Relaxed structures: Ti2Co2Cu

Films of Ti2Co2Cu with (100) faces were cut to different thicknesses. Each has the bulk's composition, and bare surfaces. Indices refer to the conventional cell of the ordered crystal (P4/mbm). The in-plane lattice was held at the bulk's, and all atoms relaxed.

Ti2Co2Cu (P4/mbm), relaxed in PBEsol:
{"group": "P4/mbm", "cell": {"a": 6.668, "c": 2.865}, "sites": [["Co", "4h", 0.1364, 0.3636, 0.5], ["Cu", "2b", 0, 0, 0.5], ["Ti", "4g", 0.1646, 0.6646, 0]]}

Ti2Co2Cu (P4/mbm), relaxed in r2SCAN+rVV10:
{"group": "P4/mbm", "cell": {"a": 6.711, "c": 2.849}, "sites": [["Co", "4h", 0.1363, 0.3637, 0.5], ["Cu", "2b", 0, 0, 0.5], ["Ti", "4g", 0.1641, 0.6641, 0]]}

The (100) surface of Ti2Co2Cu (P4/mbm), 6.7 Å film, relaxed in r2SCAN:
10
Lattice="6.7329 0 0 0 2.8577 0 0 0 18.529" pbc="T T F"
Ti 4.443 0 6.618
Co 2.45 1.429 6.681
Cu 0.02 1.429 7.688
Co 4.293 1.429 8.425
Ti 2.26 0 8.65
Ti 5.627 0 9.879
Co 0.927 1.429 10.104
Cu 3.386 1.429 10.841
Co 5.816 1.429 11.848
Ti 1.076 0 11.911

The (100) surface of Ti2Co2Cu (P4/mbm), 6.7 Å film, relaxed in PBEsol:
10
Lattice="6.6675 0 0 0 2.8647 0 0 0 18.529" pbc="T T F"
Ti 4.402 0 6.642
Co 2.426 1.432 6.704
Cu 0.019 1.432 7.695
Co 4.252 1.432 8.439
Ti 2.236 0 8.651
Ti 5.57 0 9.878
Co 0.919 1.432 10.09
Cu 3.353 1.432 10.834
Co 5.759 1.432 11.825
Ti 1.068 0 11.887

The (100) surface of Ti2Co2Cu (P4/mbm), 6.7 Å film, relaxed in r2SCAN+rVV10:
10
Lattice="6.7107 0 0 0 2.8496 0 0 0 18.529" pbc="T T F"
Ti 4.436 0 6.618
Co 2.438 1.425 6.683
Cu 0.019 1.425 7.692
Co 4.278 1.425 8.427
Ti 2.251 0 8.65
Ti 5.606 0 9.879
Co 0.923 1.425 10.102
Cu 3.374 1.425 10.837
Co 5.793 1.425 11.846
Ti 1.08 0 11.911

The (100) surface of Ti2Co2Cu (P4/mbm), 10.0 Å film, relaxed in r2SCAN:
15
Lattice="6.7329 0 0 0 2.8577 0 0 0 21.8628" pbc="T T F"
Co 2.391 1.429 6.599
Ti 4.377 0 6.653
Cu 6.62 1.429 7.614
Ti 2.069 0 8.535
Co 4.128 1.429 8.478
Ti 5.655 0 9.769
Co 0.951 1.429 10.068
Cu 3.366 1.429 10.931
Co 5.781 1.429 11.795
Ti 1.078 0 12.094
Ti 4.664 0 13.327
Co 2.605 1.429 13.385
Cu 0.113 1.429 14.249
Ti 2.356 0 15.21
Co 4.342 1.429 15.264

The (100) surface of Ti2Co2Cu (P4/mbm), 10.0 Å film, relaxed in PBEsol:
15
Lattice="6.6675 0 0 0 2.8647 0 0 0 21.8628" pbc="T T F"
Ti 4.335 0 6.688
Co 2.368 1.432 6.652
Cu 6.568 1.432 7.639
Co 4.103 1.432 8.504
Ti 2.058 0 8.568
Ti 5.599 0 9.773
Co 0.941 1.432 10.075
Cu 3.334 1.432 10.931
Co 5.726 1.432 11.787
Ti 1.068 0 12.09
Ti 4.609 0 13.295
Co 2.565 1.432 13.358
Cu 0.1 1.432 14.224
Ti 2.333 0 15.175
Co 4.299 1.432 15.211

The (100) surface of Ti2Co2Cu (P4/mbm), 10.0 Å film, relaxed in r2SCAN+rVV10:
15
Lattice="6.7107 0 0 0 2.8496 0 0 0 21.8628" pbc="T T F"
Co 2.377 1.425 6.607
Ti 4.366 0 6.655
Cu 6.598 1.425 7.623
Ti 2.062 0 8.543
Co 4.113 1.425 8.483
Ti 5.633 0 9.772
Co 0.95 1.425 10.072
Cu 3.355 1.425 10.931
Co 5.76 1.425 11.791
Ti 1.077 0 12.091
Ti 4.649 0 13.32
Co 2.597 1.425 13.38
Cu 0.112 1.425 14.24
Ti 2.344 0 15.208
Co 4.334 1.425 15.256

The (100) surface of Ti2Co2Cu (P4/mbm), 13.3 Å film, relaxed in r2SCAN:
20
Lattice="6.7329 0 0 0 2.8577 0 0 0 25.1966" pbc="T T F"
Ti 4.427 0 6.623
Co 2.443 1.429 6.606
Cu 6.697 1.429 7.621
Co 4.22 1.429 8.443
Ti 2.167 0 8.56
Ti 5.697 0 9.786
Co 0.992 1.429 10.053
Cu 3.406 1.429 10.897
Co 5.849 1.429 11.815
Ti 1.133 0 12.061
Ti 4.499 0 13.135
Co 2.482 1.429 13.382
Cu 0.039 1.429 14.3
Co 4.358 1.429 15.144
Ti 2.331 0 15.411
Ti 5.534 0 16.637
Co 0.853 1.429 16.754
Cu 3.331 1.429 17.576
Ti 1.06 0 18.574
Co 5.81 1.429 18.59

The (100) surface of Ti2Co2Cu (P4/mbm), 13.3 Å film, relaxed in PBEsol:
20
Lattice="6.6675 0 0 0 2.8647 0 0 0 25.1966" pbc="T T F"
Ti 4.376 0 6.673
Co 2.412 1.432 6.671
Cu 6.632 1.432 7.661
Co 4.183 1.432 8.485
Ti 2.143 0 8.6
Ti 5.637 0 9.808
Co 0.981 1.432 10.075
Cu 3.377 1.432 10.913
Co 5.797 1.432 11.827
Ti 1.132 0 12.068
Ti 4.466 0 13.128
Co 2.463 1.432 13.369
Cu 0.043 1.432 14.283
Co 4.314 1.432 15.122
Ti 2.303 0 15.388
Ti 5.477 0 16.597
Co 0.85 1.432 16.712
Cu 3.299 1.432 17.535
Ti 1.042 0 18.524
Co 5.746 1.432 18.526

The (100) surface of Ti2Co2Cu (P4/mbm), 13.3 Å film, relaxed in r2SCAN+rVV10:
20
Lattice="6.7107 0 0 0 2.8496 0 0 0 25.1966" pbc="T T F"
Ti 4.417 0 6.63
Co 2.43 1.425 6.619
Cu 6.675 1.425 7.635
Co 4.204 1.425 8.454
Ti 2.16 0 8.571
Ti 5.675 0 9.793
Co 0.99 1.425 10.06
Cu 3.395 1.425 10.902
Co 5.83 1.425 11.817
Ti 1.132 0 12.063
Ti 4.487 0 13.133
Co 2.475 1.425 13.38
Cu 0.04 1.425 14.295
Co 4.345 1.425 15.136
Ti 2.319 0 15.403
Ti 5.515 0 16.626
Co 0.849 1.425 16.743
Cu 3.32 1.425 17.562
Ti 1.062 0 18.566
Co 5.786 1.425 18.578
